Relaxed structures: YVO4

One point defect at a time was put into YVO4: V vacancy; V-on-Y antisite. The perfect cell has 36 atoms. Its lattice was held, and the atoms relaxed.

A neutral V vacancy in YVO4 (I41/amd), 36-atom cell, spin-polarized, relaxed in PBEsol (Quantum ESPRESSO):
35
Lattice="-7.1106 0 0 0 -7.1106 0 3.5553 3.5553 9.3625" pbc="T T T"
V -3.544 -3.555 0.059
O -4.899 0 0.476
O -2.276 0 0.47
O -2.214 -3.555 1.136
O -4.861 -3.555 1.16
Y 0.002 -3.555 1.639
V -3.584 0 1.569
O -0.111 -6.006 1.978
O -0.111 -1.105 1.978
O -3.579 -5.805 2.675
O -3.579 -1.306 2.675
O -0.37 0 2.744
Y -3.586 -3.555 3.143
O -1.34 -3.555 3.596
O 1.264 -3.555 3.618
O 1.187 0 4.542
V -0.054 -3.555 4.729
Y -3.922 0 4.686
O -3.594 -4.87 5.144
O -3.594 -2.24 5.144
O -0.098 -4.859 5.821
O -0.098 -2.252 5.821
V -3.602 -3.555 6.221
Y 0.086 0 6.314
O -2.226 0 6.621
O 2.269 0 6.949
O -2.289 -3.555 7.319
O 2.193 -3.555 7.318
Y -0.055 -3.555 7.832
V -3.422 0 7.858
O -0.001 -1.321 8.348
O -0.001 1.321 8.348
O -3.424 -1.298 8.995
O -3.424 1.298 8.995
Y -3.58 -3.555 9.266

A neutral V-on-Y antisite in YVO4 (I41/amd), 36-atom cell, spin-polarized, relaxed in PBEsol (Quantum ESPRESSO):
36
Lattice="-7.1106 0 0 0 -7.1106 0 3.5553 3.5553 9.3625" pbc="T T T"
V -3.566 -3.552 0.013
V -6.859 0.003 0.209
O -2.159 0.003 0.443
O -4.872 0.003 0.531
O -4.854 -3.552 1.143
O -2.23 -3.552 1.065
Y 0.01 -3.552 1.541
V -3.458 0.003 1.556
O 0.095 -5.85 1.887
O 0.095 -1.254 1.887
O -3.472 -5.796 2.662
O -3.472 -1.308 2.662
V 0.058 0.003 3.069
Y -3.557 -3.552 3.163
O -1.307 -3.552 3.52
O 1.291 -3.552 3.645
O -1.268 0.003 4.132
O 1.341 0.003 4.195
V -0.065 -3.552 4.695
Y -3.519 0.003 4.705
O -3.526 -4.859 5.207
O -3.526 -2.245 5.207
O -0.207 -4.874 5.769
O -0.207 -2.23 5.769
V -3.684 -3.552 6.317
Y 0.004 0.003 6.256
O -2.242 0.003 6.721
O 2.247 0.003 6.746
O 1.926 -3.552 7.011
O -2.56 -3.552 7.694
Y -0.172 -3.552 7.821
V -3.542 0.003 7.847
O -0.033 -1.311 8.278
O -0.033 1.318 8.278
O -3.523 -1.348 8.917
O -3.523 1.354 8.917
